Relaxed structures: Ta2Nb3CN4

In Ta2Nb3CN4, every Nb atom was replaced by V or Cr. Each began in the structure of Ta2Nb3CN4, and the atoms and the lattice relaxed within its symmetry.

Ta2Cr3CN4 (P3m1), spin-polarized, relaxed in PBE (Quantum ESPRESSO):
{"group": "P3m1", "cell": {"a": 2.833, "c": 13.55}, "sites": [["C", "1b", "1/3", "2/3", 0.9844], ["Cr", "1c", "2/3", "1/3", 0.3009], ["Cr", "1c", "2/3", "1/3", 0.7053], ["Cr", "1c", "2/3", "1/3", 0.893], ["N", "1b", "1/3", "2/3", 0.2079], ["N", "1b", "1/3", "2/3", 0.3969], ["N", "1b", "1/3", "2/3", 0.6119], ["N", "1b", "1/3", "2/3", 0.7991], ["Ta", "1c", "2/3", "1/3", 0.0974], ["Ta", "1c", "2/3", "1/3", 0.5033]]}

Ta2V3CN4 (P3m1), held on the lattice of Ta2Nb3CN4, relaxed in PBE (Quantum ESPRESSO):
{"group": "P3m1", "cell": {"a": 2.975, "c": 14.404}, "sites": [["C", "1b", "1/3", "2/3", 0.9913], ["N", "1b", "1/3", "2/3", 0.2062], ["N", "1b", "1/3", "2/3", 0.3978], ["N", "1b", "1/3", "2/3", 0.6054], ["N", "1b", "1/3", "2/3", 0.7953], ["Ta", "1c", "2/3", "1/3", 0.0976], ["Ta", "1c", "2/3", "1/3", 0.5023], ["V", "1c", "2/3", "1/3", 0.3006], ["V", "1c", "2/3", "1/3", 0.7051], ["V", "1c", "2/3", "1/3", 0.8982]]}
